Monoclinic Ti2NbSnS8 from first principles

Ti2NbSnS8 was modelled from Hf2NbSnS8 (P2/m; itself made from SnS2 by substitution) by replacing Hf by Ti.

Method
The geometry is from r2SCAN+D3(BJ) (our DFT code, 500 eV cutoff) under symmetry constraints. Values from the hybrid HSE06+D3(BJ) (our DFT code) and rVV10 (our DFT code) follow a separate relaxation.

Computing times, on virtual CPUs of a shared AMD EPYC server
Method | k-points | One run
r2SCAN+D3(BJ) (our DFT code) | 6×9×3 | 84 s on 1 CPU
rVV10 (our DFT code) | 6×9×3 | 54 s on 1 CPU
TPSS (VASP) | 6×9×3 | not given
HSE06+D3(BJ) (our DFT code) | 6×9×3 | 53 s on 6 CPUs
One run is the wall time to compute the 12-atom cell from scratch, at fixed geometry with those k-points, plus any analysis of its bands, orbitals and charges, which differs between methods.

The formation energy's elemental references include the S8 molecule. HSE06+D3(BJ) (our DFT code): In tests on layered crystals, this functional made a layer's own lattice about 1% too small, and put the layers about 3% too close. HSE06+D3(BJ) tends to make a metal's bands too wide and its moments too large, so a GGA is often nearer to measurement. The density of states is a broadened average over interpolated bands, and can be 20% or more from the value at the Fermi level itself.

Structure
{"space_group": "P2/m (No. 10)", "abc_angstrom": [5.769, 3.459, 12.162], "angles": [90, 90.11, 90], "sites": [["S", "2m", 0.7548, 0, 0.1641], ["S", "2n", 0.256, 0.5, 0.0802], ["S", "2n", 0.2469, 0.5, 0.5953], ["S", "2m", 0.2478, 0, 0.3217], ["Nb", "1a", 0, 0, 0], ["Sn", "1c", 0, 0, 0.5], ["Ti", "2n", 0.0096, 0.5, 0.2414]]}

Properties
Property | r2SCAN+D3(BJ) | HSE06+D3(BJ) | rVV10
Formation energy (eV/atom) | −1.219 | −1.203 | −1.099
Volume per atom (Å³) | 20.22 | 18.92 | 20.85
Bulk modulus (GPa) | 42 | n/a | 41
Density of states within 0.4 eV of E_F (states/eV per atom) | 0.32 | 0.22 | 0.35

It has no band gap in r2SCAN+D3(BJ), and the states at the Fermi level are mainly Ti d, Nb d and S p. It has none in HSE06+D3(BJ) either. BEEF-vdW in the program VASP disagrees on the volume per atom, giving 22.31 Å³.

Stability
At 0 K, HSE06+D3(BJ) finds no imaginary vibration at the zone centre.